Computed properties of In7PSb6 (I-4m2)

This crystal was modelled from Al7PSb6 (I-4m2; itself made from AlSb by substitution) by replacing Al by In.

r2SCAN: meta-GGA DFT (our DFT code), gave the structure
HSE06: hybrid DFT (VASP), at the r2SCAN geometry

Computing times, on virtual CPUs of a shared AMD EPYC server
Method | k-points | One run
r2SCAN (our DFT code) | 5×5×5 | 97 s on 2 CPUs
r2SCAN+D4 (our DFT code) | 5×5×5 | 75 s on 1 CPU
HSE06 (VASP) | 3×3×3 | not given
HSEsol (our DFT code) | 3×3×3 | 46 s on 4 CPUs
One run is the wall time to compute the 14-atom cell from scratch, at fixed geometry with those k-points, plus any analysis of its bands, orbitals and charges, which differs between methods.

Spin-orbit coupling is left out of the properties listed below, though the crystal holds Sb. The formation energy's elemental references include orthorhombic P. For the thermal conductivity, force constants were fitted to randomly displaced supercells, with k-meshes of their own, for the phonons' Boltzmann equation with three-phonon, four-phonon and isotope scattering. The crystal is perfect, ordered and at its 0 K volume, and conduction and scattering by electrons are left out. With r2SCAN or PBEsol, half of about 90 measured crystals came within a fifth and nine in ten within a factor of 2, not counting the softest and most anharmonic, for which no value is given. Where a gap was too narrow for Born charges, long-range dipole forces are left out, which in tests changed a value by up to about 10%. A random alloy can conduct several times less than an ordered one, and tens of times less if its masses differ widely. A learned potential lacks long-range dipole forces, and is typically 10 to 25% from DFT.

data_In7PSb6
_symmetry_space_group_name_H-M 'I-4m2'
_symmetry_Int_Tables_number 119
_cell_length_a 4.584
_cell_length_b 4.584
_cell_length_c 44.98
_cell_angle_alpha 90
_cell_angle_beta 90
_cell_angle_gamma 90
loop_
_atom_site_label
_atom_site_fract_x
_atom_site_fract_y
_atom_site_fract_z
In1 0 0 0.4265
In2 0 0 0
In3 0 0 0.1471
In4 0 0 0.2797
P1 0.5 0 0.25
Sb1 0 0.5 0.0368
Sb2 0.5 0 0.1103
Sb3 0 0.5 0.1837

Band gap (eV): r2SCAN gives 0.04, HSE06 gives 0.29
Formation energy (eV/atom): r2SCAN gives −0.234
Volume per atom (Å³): r2SCAN gives 33.75
Mean lattice thermal conductivity at 300 K (W/(m K)): r2SCAN gives 9.6

The r2SCAN gap is so narrow that the bands may be crossed or inverted. SOGGA11 in the program VASP disagrees on the formation energy, giving 0.032 eV/atom. PBEsol in our DFT code disagrees on the formation energy, giving −0.066 eV/atom.

At 0 K, r2SCAN finds no imaginary vibration at the zone centre.